Relaxed structures: BiSb3Se3Te3

Sheets with different numbers of (001) layers were taken from layered BiSb3Se3Te3, stacked as in the bulk. Indices refer to the conventional cell of the ordered crystal (Pm). Each sheet stands free in vacuum, and its atoms and in-plane lattice relaxed.

BiSb3Se3Te3 (Pm), relaxed in PBE+D3(BJ) (GPAW):
{"group": "Pm", "cell": {"a": 7.232, "b": 4.173, "c": 9.986, "beta": 103.76}, "sites": [["Bi", "1b", 0.8891, 0.5, 0.1875], ["Sb", "1a", 0.4044, 0, 0.1891], ["Sb", "1a", 0.6073, 0, 0.816], ["Sb", "1b", 0.105, 0.5, 0.8159], ["Se", "1a", 0.0003, 0, 0.0023], ["Se", "1a", 0.7708, 0, 0.3501], ["Se", "1b", 0.4986, 0.5, 0.9985], ["Te", "1a", 0.2096, 0, 0.6362], ["Te", "1b", 0.2975, 0.5, 0.3683], ["Te", "1b", 0.7174, 0.5, 0.6362]]}

A sheet of BiSb3Se3Te3 (Pm), 1 layer, relaxed in PBE+D3(BJ) (GPAW):
10
Lattice="4.1462 0 0 0 7.1835 0 0 0 20.1158" pbc="T T F"
Te 2.073 1.279 6.452
Se 0 4.714 6.679
Sb 0 2.451 8.206
Bi 2.073 5.963 8.247
Se 0 0.003 10.09
Se 2.073 3.576 10.088
Sb 2.073 1.187 11.91
Sb 0 4.786 11.851
Te 0 2.394 13.645
Te 2.073 5.973 13.631

A sheet of BiSb3Se3Te3 (Pm), 2 layers, relaxed in PBE+D3(BJ) (GPAW):
20
Lattice="4.1577 0 0 0 7.1997 0 0 0 29.9379" pbc="T T F"
Te 2.079 1.269 6.483
Se 0 4.699 6.701
Sb 0 2.439 8.233
Bi 2.079 5.952 8.256
Se 2.079 3.576 10.11
Se 0 7.171 10.096
Sb 2.079 1.169 11.885
Sb 0 4.784 11.885
Te 0 2.345 13.644
Te 2.079 6 13.643
Te 2.079 3.587 16.284
Se 0 7.045 16.478
Sb 0 4.776 18.032
Bi 2.079 1.082 18.063
Se 0 2.32 19.885
Se 2.079 5.897 19.906
Sb 2.079 3.505 21.711
Sb 0 7.113 21.659
Te 2.079 1.102 23.43
Te 0 4.713 23.44
